Relaxed structures: Cd4HgTe5

A uniaxial stress strained Cd4HgTe5 along [100]. Positive strain is tensile. Indices refer to the conventional cell of the ordered crystal (Imm2). On the cubic axes of the simpler crystal in which Cd and Hg aren't told apart, [100] is of the type <110>. The atoms and the rest of the lattice relaxed, so that the only stress is the imposed one.

Cd4HgTe5 (Imm2), relaxed in LDA (SIESTA):
{"group": "Imm2", "cell": {"a": 4.557, "b": 22.749, "c": 6.425}, "sites": [["Cd", "4d", 0, 0.1008, 0.0004], ["Cd", "4d", 0, 0.2998, 0.999], ["Hg", "2b", 0, 0.5, 0.0022], ["Te", "2a", 0, 0, 0.7533], ["Te", "4d", 0, 0.2001, 0.7481], ["Te", "4d", 0, 0.3999, 0.7497]]}

Cd4HgTe5 (Imm2), +0.5% uniaxial strain along [100], relaxed in r2SCAN (VASP):
{"group": "Imm2", "cell": {"a": 4.667, "b": 23.201, "c": 6.534}, "sites": [["Cd", "4d", 0, 0.1001, 0.0006], ["Cd", "4d", 0, 0.3, 0.0007], ["Hg", "2b", 0, 0.5, 0.0007], ["Te", "2a", 0, 0, 0.7508], ["Te", "4d", 0, 0.2001, 0.7492], ["Te", "4d", 0, 0.3998, 0.7487]]}

Cd4HgTe5 (Imm2), +0.5% uniaxial strain along [100], relaxed in PBEsol (VASP):
{"group": "Imm2", "cell": {"a": 4.623, "b": 22.971, "c": 6.469}, "sites": [["Cd", "4d", 0, 0.1002, 0.9993], ["Cd", "4d", 0, 0.2999, 0.9995], ["Hg", "2b", 0, 0.5, 0.999], ["Te", "2a", 0, 0, 0.249], ["Te", "4d", 0, 0.2, 0.2511], ["Te", "4d", 0, 0.3998, 0.2511]]}

Cd4HgTe5 (Imm2), +0.5% uniaxial strain along [100], relaxed in LDA (SIESTA):
{"group": "Imm2", "cell": {"a": 4.58, "b": 22.749, "c": 6.401}, "sites": [["Cd", "4d", 0, 0.1008, 0.9991], ["Cd", "4d", 0, 0.2998, 0.0005], ["Hg", "2b", 0, 0.5, 0.9971], ["Te", "2a", 0, 0, 0.2472], ["Te", "4d", 0, 0.2001, 0.2525], ["Te", "4d", 0, 0.3999, 0.2508]]}

Cd4HgTe5 (Imm2), +1% uniaxial strain along [100], relaxed in r2SCAN (VASP):
{"group": "Imm2", "cell": {"a": 4.69, "b": 23.203, "c": 6.511}, "sites": [["Cd", "4d", 0, 0.1001, 0.0011], ["Cd", "4d", 0, 0.3, 0.0011], ["Hg", "2b", 0, 0.5, 0.0013], ["Te", "2a", 0, 0, 0.7504], ["Te", "4d", 0, 0.2001, 0.7487], ["Te", "4d", 0, 0.3998, 0.7482]]}

Cd4HgTe5 (Imm2), +1% uniaxial strain along [100], relaxed in PBEsol (VASP):
{"group": "Imm2", "cell": {"a": 4.646, "b": 22.971, "c": 6.447}, "sites": [["Cd", "4d", 0, 0.1002, 0.0012], ["Cd", "4d", 0, 0.2999, 0.001], ["Hg", "2b", 0, 0.5, 0.0016], ["Te", "2a", 0, 0, 0.7505], ["Te", "4d", 0, 0.2, 0.7484], ["Te", "4d", 0, 0.3998, 0.7483]]}

Cd4HgTe5 (Imm2), +1% uniaxial strain along [100], relaxed in LDA (SIESTA):
{"group": "Imm2", "cell": {"a": 4.602, "b": 22.75, "c": 6.377}, "sites": [["Cd", "4d", 0, 0.1008, 0.9986], ["Cd", "4d", 0, 0.2998, 0.9999], ["Hg", "2b", 0, 0.5, 0.9966], ["Te", "2a", 0, 0, 0.2478], ["Te", "4d", 0, 0.2001, 0.2529], ["Te", "4d", 0, 0.3999, 0.2514]]}

Cd4HgTe5 (Imm2), +1.5% uniaxial strain along [100], relaxed in r2SCAN (VASP):
{"group": "Imm2", "cell": {"a": 4.714, "b": 23.206, "c": 6.488}, "sites": [["Cd", "4d", 0, 0.1001, 0.0015], ["Cd", "4d", 0, 0.3, 0.0016], ["Hg", "2b", 0, 0.5, 0.0018], ["Te", "2a", 0, 0, 0.75], ["Te", "4d", 0, 0.2001, 0.7482], ["Te", "4d", 0, 0.3998, 0.7478]]}

Cd4HgTe5 (Imm2), +1.5% uniaxial strain along [100], relaxed in PBEsol (VASP):
{"group": "Imm2", "cell": {"a": 4.669, "b": 22.972, "c": 6.424}, "sites": [["Cd", "4d", 0, 0.1002, 0.9983], ["Cd", "4d", 0, 0.2999, 0.9986], ["Hg", "2b", 0, 0.5, 0.9979], ["Te", "2a", 0, 0, 0.2499], ["Te", "4d", 0, 0.2, 0.2521], ["Te", "4d", 0, 0.3998, 0.2522]]}

Cd4HgTe5 (Imm2), +1.5% uniaxial strain along [100], relaxed in LDA (SIESTA):
{"group": "Imm2", "cell": {"a": 4.625, "b": 22.751, "c": 6.353}, "sites": [["Cd", "4d", 0, 0.1008, 0.9981], ["Cd", "4d", 0, 0.2998, 0.9993], ["Hg", "2b", 0, 0.5, 0.9961], ["Te", "2a", 0, 0, 0.2483], ["Te", "4d", 0, 0.2001, 0.2534], ["Te", "4d", 0, 0.3999, 0.252]]}

Cd4HgTe5 (Imm2), +1.5% uniaxial strain along [100], other dimensions held, relaxed in r2SCAN (VASP):
{"group": "Imm2", "cell": {"a": 4.714, "b": 23.199, "c": 6.557}, "sites": [["Cd", "4d", 0, 0.1001, 0.0015], ["Cd", "4d", 0, 0.3, 0.0016], ["Hg", "2b", 0, 0.5, 0.0017], ["Te", "2a", 0, 0, 0.7499], ["Te", "4d", 0, 0.2001, 0.7483], ["Te", "4d", 0, 0.3997, 0.7478]]}

Cd4HgTe5 (Imm2), +1.5% uniaxial strain along [100], other dimensions held, relaxed in PBEsol (VASP):
{"group": "Imm2", "cell": {"a": 4.669, "b": 22.971, "c": 6.491}, "sites": [["Cd", "4d", 0, 0.1001, 0.9984], ["Cd", "4d", 0, 0.2999, 0.9985], ["Hg", "2b", 0, 0.5, 0.9981], ["Te", "2a", 0, 0, 0.25], ["Te", "4d", 0, 0.2, 0.252], ["Te", "4d", 0, 0.3998, 0.2521]]}

Cd4HgTe5 (Imm2), +1.5% uniaxial strain along [100], other dimensions held, relaxed in LDA (SIESTA):
{"group": "Imm2", "cell": {"a": 4.625, "b": 22.749, "c": 6.424}, "sites": [["Cd", "4d", 0, 0.1008, 0.9981], ["Cd", "4d", 0, 0.2998, 0.9994], ["Hg", "2b", 0, 0.5, 0.996], ["Te", "2a", 0, 0, 0.2485], ["Te", "4d", 0, 0.2001, 0.2534], ["Te", "4d", 0, 0.3999, 0.2518]]}
